Relaxed structures: InGaTe2

Hydrostatic pressure was applied to InGaTe2. The atoms and the lattice relaxed at each pressure.

InGaTe2 (I222), unstable to distortion according to a learned potential, relaxed in PBE+rVV10L (VASP):
{"group": "I222", "cell": {"a": 6.945, "b": 8.257, "c": 8.314}, "sites": [["Ga", "2b", 0, 0.5, 0.5], ["Ga", "2c", 0, 0, 0.5], ["In", "2a", 0, 0, 0], ["In", "2d", 0, 0.5, 0], ["Te", "8k", 0.2327, 0.1857, 0.3178]]}

InGaTe2 (I222), at 1 GPa, relaxed in LDA (GPAW):
{"group": "I222", "cell": {"a": 6.721, "b": 7.928, "c": 7.963}, "sites": [["Ga", "2b", 0, 0.5, 0.5], ["Ga", "2c", 0, 0, 0.5], ["In", "2a", 0, 0, 0], ["In", "2d", 0, 0.5, 0], ["Te", "8k", 0.2336, 0.1906, 0.3127]]}

InGaTe2 (I222), at 2 GPa, relaxed in LDA (GPAW):
{"group": "I222", "cell": {"a": 6.69, "b": 7.85, "c": 7.879}, "sites": [["Ga", "2b", 0, 0.5, 0.5], ["Ga", "2c", 0, 0, 0.5], ["In", "2a", 0, 0, 0], ["In", "2d", 0, 0.5, 0], ["Te", "8k", 0.2337, 0.1926, 0.3108]]}

InGaTe2 (I222), at 3 GPa, relaxed in r2SCAN (VASP):
{"group": "I222", "cell": {"a": 6.852, "b": 8.065, "c": 8.123}, "sites": [["Ga", "2b", 0, 0.5, 0.5], ["Ga", "2c", 0, 0, 0.5], ["In", "2a", 0, 0, 0], ["In", "2d", 0, 0.5, 0], ["Te", "8k", 0.2322, 0.1865, 0.3175]]}

InGaTe2 (I222), at 3 GPa, relaxed in LDA (GPAW):
{"group": "I222", "cell": {"a": 6.678, "b": 7.767, "c": 7.799}, "sites": [["Ga", "2b", 0, 0.5, 0.5], ["Ga", "2c", 0, 0, 0.5], ["In", "2a", 0, 0, 0], ["In", "2d", 0, 0.5, 0], ["Te", "8k", 0.2337, 0.1947, 0.3091]]}

InGaTe2 (I222), at 4 GPa, relaxed in r2SCAN (VASP):
{"group": "I222", "cell": {"a": 6.817, "b": 7.99, "c": 8.042}, "sites": [["Ga", "2b", 0, 0.5, 0.5], ["Ga", "2c", 0, 0, 0.5], ["In", "2a", 0, 0, 0], ["In", "2d", 0, 0.5, 0], ["Te", "8k", 0.2323, 0.1883, 0.3158]]}

InGaTe2 (I222), at 4 GPa, relaxed in LDA (GPAW):
{"group": "I222", "cell": {"a": 6.653, "b": 7.705, "c": 7.737}, "sites": [["Ga", "2b", 0, 0.5, 0.5], ["Ga", "2c", 0, 0, 0.5], ["In", "2a", 0, 0, 0], ["In", "2d", 0, 0.5, 0], ["Te", "8k", 0.2338, 0.1963, 0.3076]]}

InGaTe2 (I222), at 4 GPa, relaxed in PBE+rVV10L (VASP):
{"group": "I222", "cell": {"a": 6.803, "b": 7.879, "c": 7.918}, "sites": [["Ga", "2b", 0, 0.5, 0.5], ["Ga", "2c", 0, 0, 0.5], ["In", "2a", 0, 0, 0], ["In", "2d", 0, 0.5, 0], ["Te", "8k", 0.2331, 0.195, 0.309]]}
